Relaxed structures: Mg2CdZn5O8

One point defect at a time was put into Mg2CdZn5O8: Zn vacancy (site 2 of 5); Cd-on-Zn antisite (site 3 of 5). The perfect cell has 64 atoms. Its lattice was held, and the atoms relaxed.

Mg2CdZn5O8 (P3m1), relaxed in r2SCAN+D3(BJ)-ATM:
{"group": "P3m1", "cell": {"a": 3.269, "c": 21.131}, "sites": [["Cd", "1c", "2/3", "1/3", 0.2531], ["Mg", "1b", "1/3", "2/3", 0.8701], ["Mg", "1c", "2/3", "1/3", 0.749], ["O", "1b", "1/3", "2/3", 0.2062], ["O", "1b", "1/3", "2/3", 0.4796], ["O", "1b", "1/3", "2/3", 0.7226], ["O", "1b", "1/3", "2/3", 0.9633], ["O", "1c", "2/3", "1/3", 0.0857], ["O", "1c", "2/3", "1/3", 0.3579], ["O", "1c", "2/3", "1/3", 0.6012], ["O", "1c", "2/3", "1/3", 0.8419], ["Zn", "1b", "1/3", "2/3", 0.1139], ["Zn", "1b", "1/3", "2/3", 0.3862], ["Zn", "1b", "1/3", "2/3", 0.6295], ["Zn", "1c", "2/3", "1/3", 0.5078], ["Zn", "1c", "2/3", "1/3", 0.9925]]}

A neutral Zn vacancy (site 2 of 5) in Mg2CdZn5O8 (P3m1), 64-atom cell, spin-polarized, relaxed in r2SCAN:
{"group": "P3m1", "cell": {"a": 6.553, "c": 21.183}, "sites": [["Cd", "1a", 0, 0, 0.7492], ["Cd", "3d", 0.5004, 0.0008, 0.7465], ["Mg", "1a", 0, 0, 0.2509], ["Mg", "1b", "1/3", "2/3", 0.1302], ["Mg", "3d", 0.0005, 0.5002, 0.2515], ["Mg", "3d", 0.3341, 0.167, 0.1301], ["O", "1a", 0, 0, 0.1577], ["O", "1a", 0, 0, 0.3992], ["O", "1a", 0, 0, 0.6436], ["O", "1a", 0, 0, 0.9065], ["O", "1b", "1/3", "2/3", 0.0361], ["O", "1b", "1/3", "2/3", 0.2783], ["O", "1b", "1/3", "2/3", 0.5204], ["O", "1b", "1/3", "2/3", 0.7925], ["O", "3d", 0.0001, 0.5001, 0.6419], ["O", "3d", 0.0012, 0.5006, 0.9132], ["O", "3d", 0.0014, 0.5007, 0.1588], ["O", "3d", 0.3329, 0.1665, 0.5208], ["O", "3d", 0.333, 0.1665, 0.2777], ["O", "3d", 0.3368, 0.1684, 0.7939], ["O", "3d", 0.3673, 0.1836, 0.0374], ["O", "3d", 0.5002, 0.0004, 0.3993], ["Zn", "1a", 0, 0, 0.4924], ["Zn", "1b", "1/3", "2/3", 0.3712], ["Zn", "1b", "1/3", "2/3", 0.6136], ["Zn", "1b", "1/3", "2/3", 0.8845], ["Zn", "3d", 0.003, 0.5015, 0.0061], ["Zn", "3d", 0.3306, 0.1653, 0.8869], ["Zn", "3d", 0.3321, 0.166, 0.6141], ["Zn", "3d", 0.3332, 0.1666, 0.3707], ["Zn", "3d", 0.5002, 0.0004, 0.4926]]}

A neutral Zn vacancy (site 2 of 5) in Mg2CdZn5O8 (P3m1), 64-atom cell, spin-polarized, relaxed in PBEsol:
{"group": "P3m1", "cell": {"a": 6.549, "c": 21.174}, "sites": [["Cd", "1a", 0, 0, 0.7499], ["Cd", "3d", 0.5, 0.0001, 0.7462], ["Mg", "1a", 0, 0, 0.2509], ["Mg", "1b", "1/3", "2/3", 0.1295], ["Mg", "3d", 0.0004, 0.5002, 0.2513], ["Mg", "3d", 0.3334, 0.1667, 0.129], ["O", "1a", 0, 0, 0.1578], ["O", "1a", 0, 0, 0.3996], ["O", "1a", 0, 0, 0.6446], ["O", "1a", 0, 0, 0.9048], ["O", "1b", "1/3", "2/3", 0.0346], ["O", "1b", "1/3", "2/3", 0.2786], ["O", "1b", "1/3", "2/3", 0.5209], ["O", "1b", "1/3", "2/3", 0.7929], ["O", "3d", 0.0002, 0.5001, 0.6424], ["O", "3d", 0.0008, 0.5004, 0.9128], ["O", "3d", 0.0015, 0.5007, 0.1583], ["O", "3d", 0.3329, 0.1664, 0.5215], ["O", "3d", 0.3332, 0.1666, 0.2781], ["O", "3d", 0.3383, 0.1691, 0.7937], ["O", "3d", 0.3634, 0.1817, 0.0362], ["O", "3d", 0.5002, 0.0003, 0.3997], ["Zn", "1a", 0, 0, 0.4926], ["Zn", "1b", "1/3", "2/3", 0.3712], ["Zn", "1b", "1/3", "2/3", 0.6139], ["Zn", "1b", "1/3", "2/3", 0.8849], ["Zn", "3d", 0.3299, 0.165, 0.8869], ["Zn", "3d", 0.3316, 0.1658, 0.6147], ["Zn", "3d", 0.3333, 0.1667, 0.3708], ["Zn", "3d", 0.5001, 0.0003, 0.0066], ["Zn", "3d", 0.5003, 0.0005, 0.4929]]}

A neutral Zn vacancy (site 2 of 5) in Mg2CdZn5O8 (P3m1), 64-atom cell, spin-polarized, relaxed in r2SCAN+D3(BJ)-ATM:
{"group": "P3m1", "cell": {"a": 6.538, "c": 21.131}, "sites": [["Cd", "1a", 0, 0, 0.7491], ["Cd", "3d", 0.5006, 0.0012, 0.7465], ["Mg", "1a", 0, 0, 0.2508], ["Mg", "1b", "1/3", "2/3", 0.1302], ["Mg", "3d", 0.0004, 0.5002, 0.2513], ["Mg", "3d", 0.3337, 0.1668, 0.1299], ["O", "1a", 0, 0, 0.1577], ["O", "1a", 0, 0, 0.3991], ["O", "1a", 0, 0, 0.6436], ["O", "1a", 0, 0, 0.9073], ["O", "1b", "1/3", "2/3", 0.036], ["O", "1b", "1/3", "2/3", 0.2781], ["O", "1b", "1/3", "2/3", 0.5205], ["O", "1b", "1/3", "2/3", 0.7926], ["O", "3d", 0.0001, 0.5, 0.642], ["O", "3d", 0.0013, 0.5006, 0.9133], ["O", "3d", 0.0013, 0.5006, 0.1586], ["O", "3d", 0.333, 0.1665, 0.5208], ["O", "3d", 0.3331, 0.1665, 0.2776], ["O", "3d", 0.3366, 0.1683, 0.7942], ["O", "3d", 0.3655, 0.1827, 0.0371], ["O", "3d", 0.5002, 0.0003, 0.3992], ["Zn", "1a", 0, 0, 0.4923], ["Zn", "1b", "1/3", "2/3", 0.371], ["Zn", "1b", "1/3", "2/3", 0.6137], ["Zn", "1b", "1/3", "2/3", 0.8846], ["Zn", "3d", 0.0027, 0.5013, 0.0063], ["Zn", "3d", 0.33, 0.165, 0.8873], ["Zn", "3d", 0.3321, 0.1661, 0.6141], ["Zn", "3d", 0.3333, 0.1666, 0.3706], ["Zn", "3d", 0.5002, 0.0004, 0.4925]]}

A neutral Cd-on-Zn antisite (site 3 of 5) in Mg2CdZn5O8 (P3m1), 64-atom cell, relaxed in r2SCAN:
{"group": "P3m1", "cell": {"a": 6.553, "c": 21.183}, "sites": [["Cd", "1a", 0, 0, 0.613], ["Cd", "1c", "2/3", "1/3", 0.746], ["Cd", "3d", 0.1682, 0.3364, 0.7505], ["Mg", "1a", 0, 0, 0.1297], ["Mg", "1c", "2/3", "1/3", 0.2496], ["Mg", "3d", 0.0005, 0.5003, 0.1299], ["Mg", "3d", 0.1664, 0.3328, 0.2505], ["O", "1a", 0, 0, 0.0369], ["O", "1a", 0, 0, 0.277], ["O", "1a", 0, 0, 0.5103], ["O", "1a", 0, 0, 0.795], ["O", "1c", "2/3", "1/3", 0.1572], ["O", "1c", "2/3", "1/3", 0.3985], ["O", "1c", "2/3", "1/3", 0.641], ["O", "1c", "2/3", "1/3", 0.9162], ["O", "3d", 0.0007, 0.5004, 0.0371], ["O", "3d", 0.0008, 0.5004, 0.5201], ["O", "3d", 0.1665, 0.3331, 0.1579], ["O", "3d", 0.1667, 0.3334, 0.915], ["O", "3d", 0.1679, 0.3359, 0.3963], ["O", "3d", 0.1786, 0.3571, 0.6466], ["O", "3d", 0.5005, 0.0009, 0.276], ["O", "3d", 0.5029, 0.0059, 0.7957], ["Zn", "1a", 0, 0, 0.3702], ["Zn", "1a", 0, 0, 0.8872], ["Zn", "1c", "2/3", "1/3", 0.0089], ["Zn", "1c", "2/3", "1/3", 0.492], ["Zn", "3d", 0.0012, 0.5006, 0.6139], ["Zn", "3d", 0.1667, 0.3333, 0.008], ["Zn", "3d", 0.1693, 0.3385, 0.4893], ["Zn", "3d", 0.5009, 0.0017, 0.8876], ["Zn", "3d", 0.5009, 0.0018, 0.3687]]}

A neutral Cd-on-Zn antisite (site 3 of 5) in Mg2CdZn5O8 (P3m1), 64-atom cell, relaxed in PBEsol:
{"group": "P3m1", "cell": {"a": 6.549, "c": 21.174}, "sites": [["Cd", "1a", 0, 0, 0.6135], ["Cd", "1c", "2/3", "1/3", 0.7458], ["Cd", "3d", 0.1682, 0.3364, 0.7501], ["Mg", "1a", 0, 0, 0.1295], ["Mg", "1c", "2/3", "1/3", 0.25], ["Mg", "3d", 0.0005, 0.5003, 0.1297], ["Mg", "3d", 0.1664, 0.3328, 0.2509], ["O", "1a", 0, 0, 0.0363], ["O", "1a", 0, 0, 0.2775], ["O", "1a", 0, 0, 0.5109], ["O", "1a", 0, 0, 0.7946], ["O", "1c", "2/3", "1/3", 0.1573], ["O", "1c", "2/3", "1/3", 0.3988], ["O", "1c", "2/3", "1/3", 0.6413], ["O", "1c", "2/3", "1/3", 0.9157], ["O", "3d", 0.0006, 0.5003, 0.5204], ["O", "3d", 0.0007, 0.5003, 0.0365], ["O", "3d", 0.1665, 0.3331, 0.1579], ["O", "3d", 0.1667, 0.3334, 0.9145], ["O", "3d", 0.1679, 0.3357, 0.3968], ["O", "3d", 0.1785, 0.357, 0.6468], ["O", "3d", 0.5004, 0.0008, 0.2765], ["O", "3d", 0.5029, 0.0058, 0.7954], ["Zn", "1a", 0, 0, 0.3705], ["Zn", "1a", 0, 0, 0.8867], ["Zn", "1c", "2/3", "1/3", 0.0084], ["Zn", "1c", "2/3", "1/3", 0.4922], ["Zn", "3d", 0.0008, 0.5004, 0.6141], ["Zn", "3d", 0.1667, 0.3333, 0.0075], ["Zn", "3d", 0.1692, 0.3384, 0.4898], ["Zn", "3d", 0.5008, 0.0016, 0.8871], ["Zn", "3d", 0.5009, 0.0017, 0.3691]]}

A neutral Cd-on-Zn antisite (site 3 of 5) in Mg2CdZn5O8 (P3m1), 64-atom cell, relaxed in r2SCAN+D3(BJ)-ATM:
{"group": "P3m1", "cell": {"a": 6.538, "c": 21.131}, "sites": [["Cd", "1a", 0, 0, 0.6129], ["Cd", "1c", "2/3", "1/3", 0.7458], ["Cd", "3d", 0.1682, 0.3364, 0.7505], ["Mg", "1a", 0, 0, 0.1298], ["Mg", "1c", "2/3", "1/3", 0.2495], ["Mg", "3d", 0.0006, 0.5003, 0.1299], ["Mg", "3d", 0.1664, 0.3327, 0.2505], ["O", "1a", 0, 0, 0.037], ["O", "1a", 0, 0, 0.2769], ["O", "1a", 0, 0, 0.5101], ["O", "1a", 0, 0, 0.7951], ["O", "1c", "2/3", "1/3", 0.1572], ["O", "1c", "2/3", "1/3", 0.3985], ["O", "1c", "2/3", "1/3", 0.6409], ["O", "1c", "2/3", "1/3", 0.9164], ["O", "3d", 0.0008, 0.5004, 0.0372], ["O", "3d", 0.0008, 0.5004, 0.52], ["O", "3d", 0.1665, 0.333, 0.1579], ["O", "3d", 0.1667, 0.3334, 0.9151], ["O", "3d", 0.168, 0.3359, 0.3962], ["O", "3d", 0.1786, 0.3571, 0.6466], ["O", "3d", 0.5005, 0.0009, 0.2759], ["O", "3d", 0.5031, 0.0061, 0.7958], ["Zn", "1a", 0, 0, 0.3701], ["Zn", "1a", 0, 0, 0.8873], ["Zn", "1c", "2/3", "1/3", 0.0091], ["Zn", "1c", "2/3", "1/3", 0.492], ["Zn", "3d", 0.0012, 0.5006, 0.6138], ["Zn", "3d", 0.1667, 0.3333, 0.0081], ["Zn", "3d", 0.1693, 0.3387, 0.4892], ["Zn", "3d", 0.5009, 0.0018, 0.8878], ["Zn", "3d", 0.501, 0.0019, 0.3686]]}
